NaZn2Mg2 (I4/mmm)

This crystal was derived from KZn2Al2 (I4/mmm; itself made from KIn2Ga2 by substitution) by replacing K by Na, then replacing Al by Mg.

We optimised the atoms and lattice with plane-wave LDA in VASP, keeping the symmetry. For comparison we relaxed it with the machine-learned potential PET-OMat-S.

Computing times, on virtual CPUs of a shared server
Method | k-points | One run
LDA (VASP) | 9×9×9 | 37 s on 1 CPU
PET-OMat-S | n/a | under 1 s on 1 CPU
One run is the wall time to compute the 5-atom cell from scratch, at fixed geometry with those k-points, plus any analysis of its bands, orbitals and charges, which differs between methods.

The cell's proportions changed by 31% as it relaxed. A machine-learned potential finds that this structure, once disturbed, distorts and gains at least 92 meV per atom. The density of states is a broadened average over interpolated bands, and can be 20% or more from the value at the Fermi level itself.

Property | LDA | PET-OMat-S
Formation energy (eV/atom) | 0.143 | 0.109
Volume per atom (Å³) | 20.55 | 22.76
Density of states at E_F (states/eV per atom) | 0.40 | n/a
Highest phonon at Γ (cm⁻¹) | 236 | 223

It has no band gap in LDA.

At 0 K, LDA finds no imaginary vibration at the zone centre, though PET-OMat-S finds almost no stiffness against one strain. In LDA it is unstable against its elements.

The crystal is tetragonal (I4/mmm). Its primitive cell in extended XYZ format, in Å:
5
Lattice="0 -2.6267 -2.6267 0 -2.6267 2.6267 -7.4474 0 -2.6267" pbc="T T T"
Mg -1.663 -2.627 0
Mg -5.785 -2.627 -2.627
Na 0 0 0
Zn -3.724 -3.94 -1.313
Zn -3.724 -1.313 -1.313